Tm5Mn2In4 (Pbam)

The starting structure is that of Y5Pd2In4 (Pbam), with Y replaced by Tm, and Pd replaced by Mn.

VASP relaxed the atoms and the lattice in PBE, with PBE PAW potentials (Mn_pv, In_d, Tm_3), a 520 eV cutoff, Gaussian smearing of 0.1 eV and 3×2×8 k-points along the computed cell's own vectors. The spins are collinear and spin–orbit coupling is left out, so no moment has an orbital part. An atom's moment is the part within a sphere round it, so the atoms' moments needn't add up to the cell's. In a test, such moments on V to Ni lay typically 0.2 to 0.4 μB from measured ordered moments. In a test, a search of spin orders like the one below ended with antiparallel spins for three in four known antiferromagnets, and with parallel ones for seven in eight ferromagnets.

Computing times, on virtual CPUs of a shared server
Method | k-points | Work | Runs | Total CPU time
PBE (VASP) | 3×2×8 | 1 cell of 22 atoms, relaxed | 5 | 10 h
A total includes any relaxation, mostly from another method's geometry, and further runs for band edges, spin states, other properties or references, whose cells and meshes can differ.

The 4f electrons of Tm are frozen in the core, as in Tm³⁺, so no computed moment includes theirs. By Hund's rules the free ion has 7 μB, from spin and orbit together, and a crystal's field can lower that. The PBE formation energy is against the pure elements, each relaxed by the same method, and has no fitted corrections. In a test on known compounds, such values lay typically 0.05 eV per atom from measured enthalpies, and over 0.18 in one case of ten. It doesn't show whether the crystal is stable against other compounds.

The crystal is orthorhombic (Pbam). Its 22-atom cell in POSCAR format:
Tm5Mn2In4
1.0
8.0325 0 0
0 18.2098 0
0 0 3.5561
Mn In Tm
4 8 10
Direct
0.0219 0.6967 0
0.9781 0.3033 0
0.4781 0.1967 0
0.5219 0.8033 0
0.0879 0.1526 0
0.9121 0.8474 0
0.4121 0.6526 0
0.5879 0.3474 0
0.2072 0.4306 0
0.7928 0.5694 0
0.2928 0.9306 0
0.7072 0.0694 0
0.2324 0.7831 0.5
0.7676 0.2169 0.5
0.2676 0.2831 0.5
0.7324 0.7169 0.5
0.1179 0.5817 0.5
0.8821 0.4183 0.5
0.3821 0.0817 0.5
0.6179 0.9183 0.5
0 0 0.5
0.5 0.5 0.5

Spin moments in μB, without the 4f electrons of Tm, in the same order of atoms:
PBE: 3.07 3.07 3.07 3.07 −0.02 −0.02 −0.02 −0.02 −0.01 −0.01 −0.01 −0.01 −0.19 −0.19 −0.19 −0.19 −0.17 −0.17 −0.17 −0.17 −0.04 −0.04

Net spin moment of the 22-atom cell, without the 4f electrons of Tm: PBE gives 10.71 μB
Formation energy: PBE gives −0.264 eV/atom
Volume: PBE gives 23.64 Å³ per atom

In PBE the state given has parallel spins, and no gap or one of under 0.1 eV. Its spins started with sizes of 4 μB on Mn. The crystal was first relaxed from a start with parallel spins, and two other patterns of signs were then tried at that geometry. The first state is the one given. The nearest other had antiparallel spins that cancel, and lay 14 meV per atom of Mn above it. An order that wasn't tried may lie lower. The relaxation kept the symmetry of the atoms and their starting spins. Any distortions of under 0.02 Å were then averaged out.